Computed properties of Mg2Zn3Se5 (I4/mmm)

Mg2Zn3Se5 was built from Mg2Zn3O5 (I4/mmm; itself made from ZnO by substitution) by replacing O by Se.

We optimised the atoms and lattice with plane-wave r2SCAN in our DFT code, keeping the symmetry. For comparison we relaxed it with PBEsol (our DFT code) and the machine-learned potential MACE-MPA-0.

Computing times, on virtual CPUs of a shared AMD EPYC server
Method | k-points | One run
r2SCAN (our DFT code) | 9×9×9 | 1.9 min on 1 CPU
r2SCAN (VASP) | 9×9×9 | not given
PBEsol (our DFT code) | 9×9×9 | 82 s on 1 CPU
TASK (VASP) | 9×9×9 | not given
r2SCAN+D3(BJ)-ATM (our DFT code) | 9×9×9 | 4.4 min on 2 CPUs
HSE06 (our DFT code) | 9×9×9 | 83 s on 16 CPUs
MACE-MPA-0 | n/a | under 1 s on 1 CPU
One run is the wall time to compute the 10-atom cell from scratch, at fixed geometry with those k-points, plus any analysis of its bands, orbitals and charges, which differs between methods.

A machine-learned potential finds that this structure, once disturbed, distorts and gains at least 53 meV per atom. The density of states is a broadened average over interpolated bands, and can be 20% or more from the value at the Fermi level itself.

{"space_group": "I4/mmm (No. 139)", "abc_angstrom": [3.805, 3.805, 26.92], "angles": [90, 90, 90], "sites": [["Se", "4e", 0, 0, 0.3994], ["Se", "2a", 0, 0, 0], ["Se", "4e", 0, 0, 0.202], ["Mg", "4e", 0, 0, 0.1004], ["Zn", "4e", 0, 0, 0.2989], ["Zn", "2b", 0, 0, 0.5]]}

At 0 K, PBEsol finds no imaginary vibration at the zone centre, though MACE-MPA-0 finds it unstable, with imaginary vibration in a supercell of 40 atoms (down to 43i cm⁻¹).

Formation energy (eV/atom): r2SCAN gives −0.889, PBEsol gives −0.736, MACE-MPA-0 gives −0.750
Volume per atom (Å³): r2SCAN gives 19.49, PBEsol gives 19.10, MACE-MPA-0 gives 19.91
Bulk modulus (GPa): PBEsol gives 74, MACE-MPA-0 gives 67
Density of states at E_F (states/eV per atom): r2SCAN gives 0.14, PBEsol gives 0.20
Shear modulus (GPa): PBEsol gives 41, MACE-MPA-0 gives 38

It has no band gap in r2SCAN, and the states at the Fermi level are mainly Se p. TASK in the program VASP disagrees on the band gap, giving 0.60 eV.